Relaxed structures: SrTiGeO5

In SrTiGeO5, one Ge atom in 4 was replaced by V or Ga. All runs used one cell of 32 atoms, in which the atoms and the lattice relaxed.

SrTiGeO5 (P21/c), relaxed in PBEsol:
{"group": "P2_1/c", "cell": {"a": 6.789, "b": 9.048, "c": 7.223, "beta": 113.6}, "sites": [["Ge", "4e", 0.2489, 0.0639, 0.2481], ["O", "4e", 0.0542, 0.1859, 0.0827], ["O", "4e", 0.1495, 0.5451, 0.8947], ["O", "4e", 0.2509, 0.6913, 0.25], ["O", "4e", 0.3471, 0.5437, 0.5997], ["O", "4e", 0.4446, 0.1838, 0.4169], ["Sr", "4e", 0.2523, 0.0783, 0.7458], ["Ti", "4e", 0.2495, 0.7478, 0.4888]]}

V substituting for Ge in SrTiGeO5 (P21/c), 1 in 4, spin-polarized, relaxed in PBEsol:
32
Lattice="-6.8137 -0.0019 -0.0261 2.9237 0.0028 -6.6032 -0.0025 -9.0625 0.0026" pbc="T T T"
Ti 1.236 -2.236 -6.576
O -0.36 -6.198 -6.06
O -3.732 -1.685 -6.089
O -1.814 -8.667 -5.949
O 1.6 -4.129 -5.909
O -2.922 -6.273 -4.969
Sr -2.911 -3.836 -4.978
O 0.485 -1.737 -4.955
Ge -2.918 -0.58 -4.979
Sr 0.476 -8.349 -4.941
Ge 0.488 -5.106 -4.949
O -4.026 -8.659 -4.01
O -0.627 -4.133 -3.988
O 1.334 -6.203 -3.845
O -2.11 -1.671 -3.849
Ti -3.626 -6.796 -3.382
Ti -0.282 -2.252 -3.283
O -1.823 -7.379 -2.753
O -3.28 -4.924 -2.651
O -5.271 -2.89 -2.717
O 0.131 -0.387 -2.622
O -4.388 -7.335 -1.667
V -4.383 -3.965 -1.67
O -0.976 -2.788 -1.654
Sr -4.36 -0.716 -1.691
Ge -0.972 -8.469 -1.645
Sr -0.985 -5.223 -1.642
O -5.488 -4.923 -0.692
O -2.072 -0.383 -0.672
O -3.489 -2.894 -0.625
O -0.128 -7.368 -0.546
Ti -5.085 -6.834 -0.067

Ga substituting for Ge in SrTiGeO5 (P21/c), 1 in 4, spin-polarized, relaxed in PBEsol:
32
Lattice="-6.8197 0.0025 0.0006 2.9523 -0.0063 -6.6443 0.0033 -9.0751 -0.0071" pbc="T T T"
O -0.336 -6.217 -6.078
O -1.793 -8.693 -5.982
O 1.608 -4.137 -5.956
O -3.776 -1.691 -6.046
Sr 0.512 -8.366 -4.989
O -2.899 -6.335 -4.988
Ge 0.511 -5.119 -4.98
Sr -2.889 -3.863 -4.997
O 0.508 -1.745 -4.983
Ge -2.901 -0.566 -4.984
O -4.001 -8.693 -3.996
O -0.582 -4.139 -3.998
O 1.359 -6.229 -3.896
O -2.023 -1.692 -3.924
Ti -3.609 -6.761 -3.331
Ti -0.195 -2.279 -3.295
O -1.81 -7.396 -2.752
O -3.24 -4.976 -2.71
O -5.291 -2.789 -2.745
O 0.129 -0.396 -2.642
Ge -0.963 -8.502 -1.665
O -4.374 -7.328 -1.664
Sr -0.977 -5.248 -1.651
Ga -4.377 -3.995 -1.67
O -0.967 -2.793 -1.658
Sr -4.376 -0.685 -1.661
O -2.066 -0.396 -0.678
O -0.122 -7.398 -0.573
O -5.515 -4.98 -0.633
O -3.462 -2.801 -0.577
Ti -5.117 -6.771 -0.051
Ti -1.746 -2.274 -0.014
